Relaxed structures: La2Ti2O7

In La2Ti2O7, one Ti atom in 8 (site 2 of 2) was replaced by Fe, Ga or In. All runs used one cell of 44 atoms, in which the atoms and the lattice relaxed.

La2Ti2O7 (Cmc21), relaxed in PBEsol:
{"group": "Cmc2_1", "cell": {"a": 3.892, "b": 25.425, "c": 5.529}, "sites": [["La", "4a", 0, 0.2971, 0.339], ["La", "4a", 0, 0.4473, 0.7552], ["O", "4a", 0, 0.011, 0.0253], ["O", "4a", 0, 0.0921, 0.4397], ["O", "4a", 0, 0.117, 0.9497], ["O", "4a", 0, 0.203, 0.5632], ["O", "4a", 0, 0.2198, 0.0806], ["O", "4a", 0, 0.3465, 0.755], ["O", "4a", 0, 0.4508, 0.2315], ["Ti", "4a", 0, 0.0603, 0.7598], ["Ti", "4a", 0, 0.1628, 0.2965]]}

Fe substituting for Ti (site 2 of 2) in La2Ti2O7 (Cmc21), 1 in 8, spin-polarized, relaxed in PBEsol:
44
Lattice="-3.9196 0.0126 5.4762 -3.9036 -0.0167 -5.4651 -1.9626 -12.7006 -0.0311" pbc="T T T"
O -4.275 -2.938 -5.216
Ti -5.872 -8.564 -4.434
Ti -3.893 -1.515 -4.129
O -5.878 -7.162 -3.232
O -4.029 -5.18 -3.022
O -5.693 -12.534 -2.918
O -5.596 -9.876 -2.662
O -3.956 -2.376 -2.401
La -3.9 -7.529 -1.95
O -1.97 -4.076 -1.625
O -7.736 -11.407 -1.487
Ti -5.819 -11.212 -1.459
Ti -3.946 -4.149 -1.545
La -5.871 -1.252 -1.416
La -1.966 -1.404 -1.346
O -3.989 -11.667 -1.076
O -5.873 -3.751 -1.123
O -5.806 -7.697 -0.523
O -2.002 -7.484 -0.424
O -4.022 -5.56 -0.347
O -7.724 -5.548 -0.319
O -4.06 -0.309 -0.09
O -7.698 -0.222 -0.13
O -1.982 -10.325 0.144
O -5.85 -10.359 0.288
O -3.55 -2.987 0.287
La -1.969 -5.132 0.836
Ti -5.858 -8.539 1.01
O -7.816 -8.706 1.126
La -5.855 -4.881 1.177
La -7.839 -11.252 1.297
Ti -3.896 -1.557 1.312
La -3.912 -11.309 1.369
O -3.917 -8.823 1.408
O -5.877 -1.641 1.369
O -1.976 -1.077 1.507
O -5.849 -7.071 2.206
O -3.789 -5.134 2.488
O -6.026 -12.397 2.613
O -6.193 -9.834 3.001
O -3.901 -2.327 3.086
La -3.909 -7.422 3.621
Fe -5.978 -11.24 4.035
Ti -3.848 -4.083 3.966

Fe substituting for Ti (site 2 of 2) in La2Ti2O7 (Cmc21), 1 in 8, spin-polarized, relaxed in r2SCAN:
44
Lattice="-3.9415 0.01 5.5224 -3.9267 -0.0126 -5.5122 -1.9714 -12.7733 -0.0235" pbc="T T T"
O -4.243 -2.937 -5.261
Ti -5.905 -8.61 -4.459
Ti -3.917 -1.523 -4.162
O -5.909 -7.21 -3.249
O -4.034 -5.201 -3.061
O -5.762 -12.584 -2.924
O -5.646 -9.906 -2.639
O -3.972 -2.388 -2.434
La -3.926 -7.608 -1.943
Ti -3.957 -4.177 -1.588
O -1.979 -4.077 -1.616
O -7.781 -11.459 -1.46
Ti -5.856 -11.263 -1.461
La -1.971 -1.398 -1.366
La -5.905 -1.267 -1.425
O -5.908 -3.804 -1.191
O -4.01 -11.703 -1.103
O -5.846 -7.696 -0.474
O -2.01 -7.546 -0.404
O -7.789 -5.575 -0.354
O -4.021 -5.587 -0.38
O -4.069 -0.306 -0.077
O -7.754 -0.217 -0.128
O -1.989 -10.387 0.178
O -5.886 -10.407 0.296
O -3.626 -2.998 0.286
La -1.978 -5.156 0.849
Ti -5.895 -8.591 1.031
La -5.888 -4.973 1.121
O -7.859 -8.765 1.153
La -7.878 -11.336 1.322
Ti -3.918 -1.571 1.32
La -3.941 -11.38 1.388
O -3.937 -8.869 1.405
O -5.911 -1.572 1.405
O -1.989 -1.107 1.512
O -5.887 -7.141 2.249
O -3.827 -5.166 2.492
O -6.031 -12.456 2.667
O -6.187 -9.887 3.052
O -3.925 -2.347 3.099
La -3.933 -7.511 3.663
Ti -3.88 -4.12 3.963
Fe -5.995 -11.297 4.095

Ga substituting for Ti (site 2 of 2) in La2Ti2O7 (Cmc21), 1 in 8, spin-polarized, relaxed in PBEsol:
44
Lattice="-3.9052 0.01 5.5158 -3.9107 -0.0105 -5.5195 -1.9547 -12.6799 -0.0242" pbc="T T T"
Ti -5.853 -8.565 -4.425
Ti -3.939 -1.511 -4.204
O -5.837 -7.107 -3.219
O -3.948 -5.158 -3.099
O -5.79 -12.432 -2.953
O -5.996 -9.726 -2.537
O -3.923 -2.349 -2.446
La -3.935 -7.528 -1.832
Ti -3.904 -4.125 -1.635
Ti -5.842 -11.162 -1.458
O -1.955 -3.954 -1.544
La -5.851 -1.317 -1.414
La -1.963 -1.337 -1.42
O -7.784 -11.518 -1.316
O -3.94 -11.38 -1.32
O -5.863 -3.849 -1.294
O -1.914 -7.542 -0.387
O -7.804 -5.552 -0.435
O -3.918 -5.571 -0.426
O -5.901 -7.506 -0.333
O -3.889 -0.292 -0.167
O -5.875 -10.32 0.274
O -1.958 -10.33 0.326
O -3.68 -2.966 0.268
O -8.05 -2.947 0.262
La -5.863 -5.171 0.933
La -1.949 -5.103 0.869
Ti -5.889 -8.57 1.131
La -7.816 -11.35 1.313
O -3.911 -8.689 1.26
Ti -3.878 -1.517 1.301
O -7.816 -8.815 1.41
O -5.862 -1.364 1.358
La -3.94 -11.241 1.454
O -1.958 -1.139 1.54
O -5.884 -7.128 2.349
O -3.865 -5.15 2.422
O -5.949 -12.402 2.557
O -5.689 -9.846 2.855
O -3.894 -2.31 3.079
La -3.874 -7.498 3.609
Ti -3.901 -4.105 3.893
Ga -5.874 -11.243 4.167
O -3.92 -0.271 5.339

In substituting for Ti (site 2 of 2) in La2Ti2O7 (Cmc21), 1 in 8, spin-polarized, relaxed in PBEsol:
44
Lattice="-3.9253 0.0469 5.5493 -3.9086 -0.0637 -5.538 -1.9864 -12.7708 -0.1224" pbc="T T T"
O -4.288 -3.054 -5.278
Ti -5.973 -8.667 -4.471
Ti -3.898 -1.613 -4.209
O -5.907 -7.212 -3.309
O -5.732 -12.606 -3.08
O -4.039 -5.215 -3.053
O -5.515 -9.893 -2.71
O -3.955 -2.424 -2.43
La -3.914 -7.557 -2.04
O -7.759 -11.416 -1.681
Ti -5.822 -11.264 -1.596
Ti -3.949 -4.199 -1.559
O -1.974 -4.118 -1.634
La -5.865 -1.314 -1.5
La -2.006 -1.503 -1.328
O -4.04 -11.833 -1.181
O -5.878 -3.783 -1.142
O -5.821 -7.772 -0.577
O -2.003 -7.597 -0.443
O -4.019 -5.595 -0.351
O -7.736 -5.58 -0.33
O -4.132 -0.364 -0.144
O -7.627 -0.332 -0.096
O -5.849 -10.419 0.157
O -2.023 -10.349 0.264
O -3.54 -3.008 0.284
La -1.968 -5.121 0.838
Ti -5.819 -8.565 1.015
O -7.828 -8.7 1.073
La -3.948 -11.474 1.24
La -7.848 -11.34 1.185
La -5.862 -4.834 1.184
Ti -3.968 -1.553 1.325
O -5.884 -1.809 1.386
O -3.949 -8.891 1.475
O -1.953 -1.128 1.474
O -5.832 -7.034 2.147
O -6.051 -12.546 2.328
O -3.784 -5.11 2.532
O -6.525 -9.613 2.681
O -3.913 -2.329 3.138
La -3.904 -7.341 3.647
In -5.974 -11.223 3.968
Ti -3.848 -4.064 4.017

In substituting for Ti (site 2 of 2) in La2Ti2O7 (Cmc21), 1 in 8, spin-polarized, relaxed in r2SCAN:
44
Lattice="-3.9487 0.0486 5.5927 -3.93 -0.0673 -5.58 -2.0008 -12.8595 -0.1282" pbc="T T T"
O -4.269 -3.073 -5.312
Ti -6.024 -8.742 -4.51
Ti -3.927 -1.636 -4.249
O -5.94 -7.28 -3.349
O -5.782 -12.688 -3.081
O -4.057 -5.248 -3.068
O -5.568 -9.954 -2.724
O -3.982 -2.447 -2.458
La -3.938 -7.619 -2.049
O -7.813 -11.484 -1.682
Ti -5.862 -11.326 -1.616
Ti -3.967 -4.228 -1.579
O -1.985 -4.133 -1.629
La -5.899 -1.325 -1.513
La -2.019 -1.489 -1.387
O -4.067 -11.887 -1.208
O -5.914 -3.827 -1.178
O -5.858 -7.821 -0.565
O -2.01 -7.682 -0.443
O -4.031 -5.626 -0.366
O -7.79 -5.617 -0.346
O -4.159 -0.363 -0.121
O -7.681 -0.331 -0.082
O -5.888 -10.487 0.153
O -2.03 -10.422 0.261
O -3.605 -3.022 0.29
La -1.978 -5.151 0.852
Ti -5.849 -8.628 1.021
O -7.864 -8.774 1.091
La -3.976 -11.562 1.238
La -7.89 -11.457 1.176
La -5.897 -4.882 1.168
Ti -3.985 -1.568 1.333
O -5.922 -1.775 1.432
O -3.971 -8.952 1.46
O -1.965 -1.149 1.483
O -5.862 -7.094 2.152
O -6.081 -12.638 2.374
O -3.808 -5.143 2.554
O -6.543 -9.678 2.696
O -3.934 -2.356 3.155
La -3.925 -7.405 3.676
In -6.013 -11.296 4.001
Ti -3.873 -4.096 4.032
